Crystal record: FeSbS4 (P-6m2)

FeSbS4 was built from FeTaS4 (P-6m2; itself made from MoS2 by substitution) by replacing Ta by Sb.

We optimised the atoms and lattice with plane-wave PBE+D3(BJ) in VASP, keeping the symmetry. We then ran r2SCAN (VASP) on the result.

Computing times, on virtual CPUs of a shared server
Method | k-points | One run
PBE+D3(BJ) (VASP) | 12×12×3 | 3.5 min on 1 CPU
r2SCAN (VASP) | 12×12×3 | 8.1 min on 2 CPUs
One run is the wall time to compute the 6-atom cell from scratch, at fixed geometry with those k-points, plus any analysis of its bands, orbitals and charges, which differs between methods.

A machine-learned potential finds that this structure, once disturbed, distorts and gains at least 5 meV per atom. The density of states is a broadened average over interpolated bands, and can be 20% or more from the value at the Fermi level itself. The formation energy's elemental references include the S8 molecule. Bulk FeSbS4 was computed with parallel spins. At its relaxed geometry under PBE+D3(BJ), one antiparallel start ends within 15 meV per magnetic atom, so the true order is left open.

The crystal is hexagonal (P-6m2). Its primitive cell in JSON:
{"lattice_angstrom": [[3.3984, 0.0, 0.0], [-1.6992, 2.9431, 0.0], [0.0, 0.0, 11.3216]], "species": ["S", "S", "S", "S", "Fe", "Sb"], "fractional": [[0.6667, 0.3333, 0.3452], [0.3333, 0.6667, 0.1085], [0.6667, 0.3333, 0.6548], [0.3333, 0.6667, 0.8915], [0.6667, 0.3333, 0.0], [0.3333, 0.6667, 0.5]]}

Property | PBE+D3(BJ) | r2SCAN
Formation energy (eV/atom) | −0.124 | n/a
Spin moment per atom (μB) | 0.28 | 0.38
Volume per atom (Å³) | 18.87 | n/a
Density of states at E_F (states/eV per atom) | 0.52 | 0.40

It has no band gap in PBE+D3(BJ), and the states at the Fermi level are mainly Fe d and S p.